Relaxed structures: Cd2Zn4STe5

In Cd2Zn4STe5, a fraction x of the Te atoms was replaced by Se. Every composition used one cell of 12 atoms with 5 of these sites, and the atoms and the lattice relaxed.

Cd2Zn4STe5 (Cm), relaxed in PBEsol (VASP):
{"group": "Cm", "cell": {"a": 22.385, "b": 4.315, "c": 7.466, "beta": 109.37}, "sites": [["Cd", "2a", 0.0864, 0.5, 0.2769], ["Cd", "2a", 0.0886, 0, 0.7347], ["S", "2a", 0.132, 0.5, 0.6355], ["Te", "2a", 0.1311, 0, 0.1296], ["Te", "2a", 0.289, 0.5, 0.1175], ["Te", "2a", 0.2895, 0, 0.6279], ["Te", "2a", 0.4544, 0, 0.1231], ["Te", "2a", 0.455, 0.5, 0.6167], ["Zn", "2a", 0.2428, 0.5, 0.7405], ["Zn", "2a", 0.254, 0, 0.2566], ["Zn", "2a", 0.4122, 0.5, 0.2422], ["Zn", "2a", 0.415, 0, 0.7488]]}

Cd2Zn4STe5 (Cm), relaxed in r2SCAN (VASP):
{"group": "Cm", "cell": {"a": 22.563, "b": 4.349, "c": 7.526, "beta": 109.36}, "sites": [["Cd", "2a", 0.4112, 0.5, 0.2662], ["Cd", "2a", 0.4137, 0, 0.7237], ["S", "2a", 0.3675, 0, 0.3649], ["Te", "2a", 0.0451, 0, 0.3832], ["Te", "2a", 0.0459, 0.5, 0.877], ["Te", "2a", 0.2106, 0.5, 0.3723], ["Te", "2a", 0.2109, 0, 0.8815], ["Te", "2a", 0.369, 0.5, 0.8711], ["Zn", "2a", 0.0851, 0.5, 0.2509], ["Zn", "2a", 0.0878, 0, 0.7576], ["Zn", "2a", 0.2463, 0.5, 0.7434], ["Zn", "2a", 0.2568, 0, 0.2582]]}

Cd2Zn4STe4Se (Cm), relaxed in PBEsol (VASP):
{"group": "Cm", "cell": {"a": 22.162, "b": 4.265, "c": 7.375, "beta": 109.35}, "sites": [["Cd", "2a", 0.084, 0.5, 0.2727], ["Cd", "2a", 0.0903, 0, 0.7359], ["S", "2a", 0.1348, 0.5, 0.6336], ["Se", "2a", 0.2892, 0, 0.6279], ["Te", "2a", 0.1327, 0, 0.1334], ["Te", "2a", 0.2886, 0.5, 0.1183], ["Te", "2a", 0.4521, 0, 0.1174], ["Te", "2a", 0.4544, 0.5, 0.6196], ["Zn", "2a", 0.2471, 0.5, 0.733], ["Zn", "2a", 0.2564, 0, 0.2738], ["Zn", "2a", 0.4082, 0, 0.7395], ["Zn", "2a", 0.412, 0.5, 0.2447]]}

Cd2Zn4STe4Se (Cm), relaxed in r2SCAN (VASP):
{"group": "Cm", "cell": {"a": 22.341, "b": 4.298, "c": 7.427, "beta": 109.32}, "sites": [["Cd", "2a", 0.0839, 0.5, 0.2728], ["Cd", "2a", 0.0904, 0, 0.7368], ["S", "2a", 0.1352, 0.5, 0.6342], ["Se", "2a", 0.2892, 0, 0.6275], ["Te", "2a", 0.1329, 0, 0.1345], ["Te", "2a", 0.2889, 0.5, 0.1189], ["Te", "2a", 0.4519, 0, 0.1169], ["Te", "2a", 0.4542, 0.5, 0.6192], ["Zn", "2a", 0.247, 0.5, 0.733], ["Zn", "2a", 0.2564, 0, 0.2737], ["Zn", "2a", 0.4079, 0, 0.7386], ["Zn", "2a", 0.4119, 0.5, 0.2442]]}

Cd2Zn4STe2Se3 (Cm), relaxed in PBEsol (VASP):
{"group": "Cm", "cell": {"a": 21.616, "b": 4.17, "c": 7.202, "beta": 109.35}, "sites": [["Cd", "2a", 0.0819, 0.5, 0.2529], ["Cd", "2a", 0.0932, 0, 0.7524], ["S", "2a", 0.1325, 0.5, 0.6249], ["Se", "2a", 0.1319, 0, 0.1369], ["Se", "2a", 0.2891, 0, 0.6287], ["Se", "2a", 0.4528, 0, 0.1186], ["Te", "2a", 0.2891, 0.5, 0.1185], ["Te", "2a", 0.4558, 0.5, 0.6237], ["Zn", "2a", 0.246, 0.5, 0.731], ["Zn", "2a", 0.2512, 0, 0.2689], ["Zn", "2a", 0.4102, 0, 0.7556], ["Zn", "2a", 0.4163, 0.5, 0.2379]]}

Cd2Zn4STe2Se3 (Cm), relaxed in r2SCAN (VASP):
{"group": "Cm", "cell": {"a": 21.771, "b": 4.198, "c": 7.249, "beta": 109.33}, "sites": [["Cd", "2a", 0.4068, 0.5, 0.2469], ["Cd", "2a", 0.4181, 0, 0.7468], ["S", "2a", 0.3671, 0, 0.3744], ["Se", "2a", 0.0472, 0.5, 0.881], ["Se", "2a", 0.2111, 0.5, 0.3731], ["Se", "2a", 0.368, 0.5, 0.8624], ["Te", "2a", 0.0444, 0, 0.3753], ["Te", "2a", 0.2106, 0, 0.882], ["Zn", "2a", 0.0835, 0, 0.7612], ["Zn", "2a", 0.0904, 0.5, 0.2438], ["Zn", "2a", 0.2489, 0.5, 0.7332], ["Zn", "2a", 0.2539, 0, 0.2697]]}

Cd2Zn4STeSe4 (Cm), relaxed in PBEsol (VASP):
{"group": "Cm", "cell": {"a": 21.406, "b": 4.116, "c": 7.119, "beta": 109.35}, "sites": [["Cd", "2a", 0.082, 0.5, 0.2556], ["Cd", "2a", 0.0863, 0, 0.744], ["S", "2a", 0.1317, 0.5, 0.6285], ["Se", "2a", 0.1306, 0, 0.1317], ["Se", "2a", 0.2912, 0, 0.6288], ["Se", "2a", 0.4528, 0, 0.1177], ["Se", "2a", 0.4545, 0.5, 0.6224], ["Te", "2a", 0.2908, 0.5, 0.1221], ["Zn", "2a", 0.2469, 0.5, 0.7331], ["Zn", "2a", 0.2502, 0, 0.2671], ["Zn", "2a", 0.4141, 0, 0.7458], ["Zn", "2a", 0.4188, 0.5, 0.2532]]}

Cd2Zn4STeSe4 (Cm), relaxed in r2SCAN (VASP):
{"group": "Cm", "cell": {"a": 21.549, "b": 4.14, "c": 7.163, "beta": 109.36}, "sites": [["Cd", "2a", 0.4138, 0.5, 0.2554], ["Cd", "2a", 0.4181, 0, 0.7442], ["S", "2a", 0.3679, 0, 0.3709], ["Se", "2a", 0.0457, 0, 0.3777], ["Se", "2a", 0.0472, 0.5, 0.8824], ["Se", "2a", 0.2089, 0.5, 0.3722], ["Se", "2a", 0.3693, 0.5, 0.8677], ["Te", "2a", 0.2091, 0, 0.8777], ["Zn", "2a", 0.0812, 0, 0.7469], ["Zn", "2a", 0.0863, 0.5, 0.2547], ["Zn", "2a", 0.2498, 0.5, 0.7337], ["Zn", "2a", 0.2528, 0, 0.2665]]}

Cd2Zn4SSe5 (Cm), relaxed in HSE06 (VASP):
{"group": "Cm", "cell": {"a": 21.381, "b": 4.097, "c": 7.098, "beta": 109.39}, "sites": [["Cd", "2a", 0.083, 0.5, 0.9079], ["Cd", "2a", 0.0846, 0, 0.4265], ["S", "2a", 0.133, 0.5, 0.6322], ["Se", "2a", 0.1328, 0, 0.1337], ["Se", "2a", 0.2908, 0.5, 0.4592], ["Se", "2a", 0.2909, 0, 0.9557], ["Se", "2a", 0.4521, 0, 0.7842], ["Se", "2a", 0.4529, 0.5, 0.2874], ["Zn", "2a", 0.2496, 0.5, 0.7506], ["Zn", "2a", 0.2542, 0, 0.2532], ["Zn", "2a", 0.4126, 0.5, 0.5796], ["Zn", "2a", 0.4135, 0, 0.0799]]}

Cd2Zn4SSe5 (Cm), relaxed in PBEsol (VASP):
{"group": "Cm", "cell": {"a": 21.175, "b": 4.057, "c": 7.022, "beta": 109.33}, "sites": [["Cd", "2a", 0.0828, 0.5, 0.2586], ["Cd", "2a", 0.0842, 0, 0.7418], ["S", "2a", 0.1335, 0.5, 0.6345], ["Se", "2a", 0.1332, 0, 0.1321], ["Se", "2a", 0.2908, 0.5, 0.1221], ["Se", "2a", 0.2909, 0, 0.6262], ["Se", "2a", 0.4518, 0, 0.1198], ["Se", "2a", 0.4525, 0.5, 0.618], ["Zn", "2a", 0.2496, 0.5, 0.7485], ["Zn", "2a", 0.2545, 0, 0.2554], ["Zn", "2a", 0.4126, 0.5, 0.2456], ["Zn", "2a", 0.4135, 0, 0.7474]]}

Cd2Zn4SSe5 (Cm), relaxed in r2SCAN (VASP):
{"group": "Cm", "cell": {"a": 21.303, "b": 4.079, "c": 7.062, "beta": 109.29}, "sites": [["Cd", "2a", 0.0827, 0.5, 0.259], ["Cd", "2a", 0.0842, 0, 0.7431], ["S", "2a", 0.1337, 0.5, 0.6354], ["Se", "2a", 0.1336, 0, 0.1334], ["Se", "2a", 0.2909, 0, 0.6272], ["Se", "2a", 0.291, 0.5, 0.1234], ["Se", "2a", 0.4516, 0, 0.1175], ["Se", "2a", 0.4523, 0.5, 0.616], ["Zn", "2a", 0.2497, 0.5, 0.7503], ["Zn", "2a", 0.2546, 0, 0.2569], ["Zn", "2a", 0.4125, 0.5, 0.2433], ["Zn", "2a", 0.4131, 0, 0.7446]]}
